Relaxed structures: Li2AuGa

One point defect at a time was put into Li2AuGa: Au-on-Li antisite (next to 4 Ga and 4 Li); Li-on-Ga antisite. The perfect cell has 32 atoms. Its lattice was held, and the atoms relaxed.

A neutral Au-on-Li antisite (next to 4 Ga and 4 Li) in Li2AuGa (F-43m), 32-atom cell, relaxed in PBEsol (GPAW):
{"group": "F-43m", "cell": {"a": 12.345}, "sites": [["Au", "4a", 0, 0, 0], ["Au", "4c", 0.25, 0.25, 0.25], ["Au", "4d", 0.25, 0.25, 0.75], ["Au", "24f", 0, 0, 0.2543], ["Ga", "16e", 0.1241, 0.1241, 0.8759], ["Ga", "16e", 0.1265, 0.1265, 0.3735], ["Li", "4b", 0, 0, 0.5], ["Li", "16e", 0.1248, 0.3752, 0.3752], ["Li", "16e", 0.1254, 0.1254, 0.6254], ["Li", "24g", 0.0006, 0.25, 0.75]]}

A neutral Li-on-Ga antisite in Li2AuGa (F-43m), 32-atom cell, relaxed in PBEsol (GPAW):
{"group": "F-43m", "cell": {"a": 12.345}, "sites": [["Au", "16e", 0.1223, 0.1223, 0.6223], ["Au", "16e", 0.1254, 0.1254, 0.1254], ["Ga", "4c", 0.25, 0.25, 0.25], ["Ga", "24f", 0, 0, 0.2477], ["Li", "4a", 0, 0, 0], ["Li", "4b", 0, 0, 0.5], ["Li", "4d", 0.25, 0.25, 0.75], ["Li", "16e", 0.1258, 0.1258, 0.3742], ["Li", "16e", 0.126, 0.126, 0.874], ["Li", "24g", 0.0013, 0.25, 0.25]]}
